Relaxed structures: Fe2AlO4

In Fe2AlO4, one Al atom in 4 was replaced by Sn or Pb. All runs used one cell of 28 atoms, in which the atoms and the lattice relaxed.

Sn substituting for Al in Fe2AlO4 (Fd-3m), 1 in 4, spin-polarized, relaxed in PBEsol (VASP):
{"group": "P-4m2", "cell": {"a": 5.905, "c": 8.341}, "sites": [["Al", "1d", 0, 0, 0.5], ["Al", "2g", 0, 0.5, 0.2493], ["Fe", "4j", 0, 0.2321, 0.8691], ["Fe", "4k", 0.2508, 0.5, 0.6148], ["O", "4j", 0, 0.2494, 0.6229], ["O", "4j", 0, 0.2578, 0.1205], ["O", "4k", 0.2284, 0.5, 0.8617], ["O", "4k", 0.2505, 0.5, 0.3698], ["Sn", "1b", 0.5, 0.5, 0]]}

Pb substituting for Al in Fe2AlO4 (Fd-3m), 1 in 4, spin-polarized, relaxed in PBEsol (VASP):
{"group": "P-4m2", "cell": {"a": 5.939, "c": 8.419}, "sites": [["Al", "1d", 0, 0, 0.5], ["Al", "2g", 0, 0.5, 0.2504], ["Fe", "4j", 0, 0.2348, 0.8667], ["Fe", "4k", 0.2441, 0.5, 0.6139], ["O", "4j", 0, 0.2474, 0.6203], ["O", "4j", 0, 0.2567, 0.1214], ["O", "4k", 0.2125, 0.5, 0.8467], ["O", "4k", 0.25, 0.5, 0.3726], ["Pb", "1b", 0.5, 0.5, 0]]}
